Relaxed structures: CrF3

Biaxial strain was applied to CrF3 in the (0001) plane. Positive strain is tensile. The atoms and the rest of the lattice relaxed, so that the only stress is the imposed one.

CrF3 (R-3c), spin-polarized, relaxed in PBEsol+U (SIESTA):
{"group": "R-3c", "cell": {"a": 4.869, "c": 13.358}, "sites": [["Cr", "6b", 0, 0, 0], ["F", "18e", 0, 0.3552, 0.25]]}

CrF3 (R-3c), +1.2% biaxial strain in the (0001) plane, spin-polarized, relaxed in PBEsol (Quantum ESPRESSO):
{"group": "R-3c", "cell": {"a": 4.993, "c": 13.102}, "sites": [["Cr", "6b", 0, 0, 0], ["F", "18e", 0, 0.3787, 0.25]]}

CrF3 (R-3c), +1.2% biaxial strain in the (0001) plane, spin-polarized, relaxed in PBEsol+U (SIESTA):
{"group": "R-3c", "cell": {"a": 4.936, "c": 13.24}, "sites": [["Cr", "6b", 0, 0, 0], ["F", "18e", 0, 0.3611, 0.25]]}

CrF3 (R-3c), +2.4% biaxial strain in the (0001) plane, spin-polarized, relaxed in PBEsol (Quantum ESPRESSO):
{"group": "R-3c", "cell": {"a": 5.053, "c": 13.001}, "sites": [["Cr", "6b", 0, 0, 0], ["F", "18e", 0, 0.3846, 0.25]]}

CrF3 (R-3c), +2.4% biaxial strain in the (0001) plane, spin-polarized, relaxed in PBEsol+U (SIESTA):
{"group": "R-3c", "cell": {"a": 4.994, "c": 13.117}, "sites": [["Cr", "6b", 0, 0, 0], ["F", "18e", 0, 0.3657, 0.25]]}

CrF3 (R-3c), +3.6% biaxial strain in the (0001) plane, spin-polarized, relaxed in PBEsol (Quantum ESPRESSO):
{"group": "R-3c", "cell": {"a": 5.112, "c": 12.91}, "sites": [["Cr", "6b", 0, 0, 0], ["F", "18e", 0, 0.391, 0.25]]}

CrF3 (R-3c), +3.6% biaxial strain in the (0001) plane, spin-polarized, relaxed in r2SCAN (VASP):
{"group": "R-3c", "cell": {"a": 5.07, "c": 13.012}, "sites": [["Cr", "6b", 0, 0, 0], ["F", "18e", 0, 0.3829, 0.75]]}

CrF3 (R-3c), +3.6% biaxial strain in the (0001) plane, spin-polarized, relaxed in PBEsol+U (SIESTA):
{"group": "R-3c", "cell": {"a": 5.053, "c": 13.024}, "sites": [["Cr", "6b", 0, 0, 0], ["F", "18e", 0, 0.3713, 0.25]]}

CrF3 (R-3c), +3.6% biaxial strain in the (0001) plane, other dimensions held, spin-polarized, relaxed in PBEsol (Quantum ESPRESSO):
{"group": "R-3c", "cell": {"a": 5.112, "c": 13.201}, "sites": [["Cr", "6b", 0, 0, 0], ["F", "18e", 0, 0.3969, 0.25]]}

CrF3 (R-3c), +3.6% biaxial strain in the (0001) plane, other dimensions held, spin-polarized, relaxed in PBEsol+U (SIESTA):
{"group": "R-3c", "cell": {"a": 5.053, "c": 13.345}, "sites": [["Cr", "6b", 0, 0, 0], ["F", "18e", 0, 0.3771, 0.25]]}
